Relaxed structures: EuZn2Sn2

One point defect at a time was put into EuZn2Sn2: Eu-on-Zn antisite (5-fold site); Sn vacancy (5-fold site). The perfect cell has 30 atoms. Its lattice was held, and the atoms relaxed.

A neutral Eu-on-Zn antisite (5-fold site) in EuZn2Sn2 (P4/nmm), 30-atom cell, spin-polarized, relaxed in PBEsol:
{"group": "Cmm2", "cell": {"a": 6.403, "b": 19.209, "c": 11.128}, "sites": [["Eu", "2a", 0, 0, 0.2257], ["Eu", "2a", 0, 0, 0.6437], ["Eu", "2b", 0, 0.5, 0.8046], ["Eu", "4e", 0, 0.1712, 0.7622], ["Eu", "4e", 0, 0.336, 0.2433], ["Sn", "2a", 0, 0, 0.9056], ["Sn", "2b", 0, 0.5, 0.1205], ["Sn", "4c", 0.25, 0.25, 0.5162], ["Sn", "4e", 0, 0.1739, 0.1361], ["Sn", "4e", 0, 0.3323, 0.8624], ["Sn", "8f", 0.2464, 0.4125, 0.4728], ["Zn", "2b", 0, 0.5, 0.3447], ["Zn", "4c", 0.25, 0.25, 0.9939], ["Zn", "4e", 0, 0.1815, 0.3616], ["Zn", "4e", 0, 0.3493, 0.6361], ["Zn", "8f", 0.2473, 0.4066, 0.0101]]}

A neutral Eu-on-Zn antisite (5-fold site) in EuZn2Sn2 (P4/nmm), 30-atom cell, spin-polarized, relaxed in r2SCAN:
{"group": "Cmm2", "cell": {"a": 6.482, "b": 19.446, "c": 11.237}, "sites": [["Eu", "2a", 0, 0, 0.2333], ["Eu", "2a", 0, 0, 0.6281], ["Eu", "2b", 0, 0.5, 0.7849], ["Eu", "4e", 0, 0.1719, 0.763], ["Eu", "4e", 0, 0.3344, 0.2377], ["Sn", "2a", 0, 0, 0.8915], ["Sn", "2b", 0, 0.5, 0.1295], ["Sn", "4c", 0.25, 0.25, 0.5072], ["Sn", "4e", 0, 0.171, 0.1334], ["Sn", "4e", 0, 0.3342, 0.8696], ["Sn", "8f", 0.231, 0.4072, 0.4805], ["Zn", "2b", 0, 0.5, 0.3551], ["Zn", "4c", 0.25, 0.25, 0.9967], ["Zn", "4e", 0, 0.1758, 0.3595], ["Zn", "4e", 0, 0.3363, 0.6419], ["Zn", "8f", 0.2497, 0.0875, 0.0094]]}

A neutral Sn vacancy (5-fold site) in EuZn2Sn2 (P4/nmm), 30-atom cell, spin-polarized, relaxed in PBEsol:
{"group": "Cmm2", "cell": {"a": 6.403, "b": 19.209, "c": 11.128}, "sites": [["Eu", "2a", 0, 0, 0.2433], ["Eu", "2b", 0, 0.5, 0.7519], ["Eu", "4e", 0, 0.1697, 0.7532], ["Eu", "4e", 0, 0.3345, 0.2399], ["Sn", "2b", 0, 0.5, 0.1166], ["Sn", "4c", 0.25, 0.25, 0.4894], ["Sn", "4e", 0, 0.1616, 0.1225], ["Sn", "4e", 0, 0.3375, 0.8705], ["Sn", "8f", 0.2427, 0.079, 0.5084], ["Zn", "2a", 0, 0, 0.8137], ["Zn", "2b", 0, 0.5, 0.354], ["Zn", "4c", 0.25, 0.25, 0.9998], ["Zn", "4e", 0, 0.1606, 0.3563], ["Zn", "4e", 0, 0.3313, 0.6363], ["Zn", "8f", 0.2145, 0.0705, 0.9708]]}

A neutral Sn vacancy (5-fold site) in EuZn2Sn2 (P4/nmm), 30-atom cell, spin-polarized, relaxed in r2SCAN:
{"group": "Cmm2", "cell": {"a": 6.482, "b": 19.446, "c": 11.237}, "sites": [["Eu", "2a", 0, 0, 0.2416], ["Eu", "2b", 0, 0.5, 0.7528], ["Eu", "4e", 0, 0.1677, 0.7515], ["Eu", "4e", 0, 0.3347, 0.2394], ["Sn", "2b", 0, 0.5, 0.1184], ["Sn", "4c", 0.25, 0.25, 0.4885], ["Sn", "4e", 0, 0.1632, 0.1221], ["Sn", "4e", 0, 0.3353, 0.8651], ["Sn", "8f", 0.2429, 0.0792, 0.5039], ["Zn", "2a", 0, 0, 0.8439], ["Zn", "2b", 0, 0.5, 0.3542], ["Zn", "4c", 0.25, 0.25, 0.9969], ["Zn", "4e", 0, 0.1618, 0.3554], ["Zn", "4e", 0, 0.3323, 0.6316], ["Zn", "8f", 0.2273, 0.0747, 0.9761]]}
